Relaxed structures: TaCo8

In TaCo8, every Co atom was replaced by Al, Cu or Ru. Each began in the structure of TaCo8, and the atoms and the lattice relaxed within its symmetry.

TaCo8 (I4/mmm), spin-polarized, relaxed in PBEsol (VASP):
{"group": "I4/mmm", "cell": {"a": 7.498, "c": 3.516}, "sites": [["Co", "8h", 0.1748, 0.1748, 0.5], ["Co", "8i", 0, 0.341, 0], ["Ta", "2a", 0, 0, 0]]}

TaAl8 (I4/mmm), unstable to distortion according to a learned potential, relaxed in PBEsol (VASP):
{"group": "I4/mmm", "cell": {"a": 8.701, "c": 3.834}, "sites": [["Al", "8h", 0.164, 0.164, 0.5], ["Al", "8i", 0, 0.3293, 0], ["Ta", "2a", 0, 0, 0]]}

TaCu8 (I4/mmm), relaxed in PBEsol (VASP):
{"group": "I4/mmm", "cell": {"a": 7.853, "c": 3.557}, "sites": [["Cu", "8h", 0.1707, 0.1707, 0.5], ["Cu", "8i", 0, 0.3364, 0], ["Ta", "2a", 0, 0, 0]]}

TaCu8 (I4/mmm), held on the lattice of TaCo8, relaxed in PBEsol (VASP):
{"group": "I4/mmm", "cell": {"a": 7.498, "c": 3.516}, "sites": [["Cu", "8h", 0.1716, 0.1716, 0.5], ["Cu", "8i", 0, 0.3379, 0], ["Ta", "2a", 0, 0, 0]]}
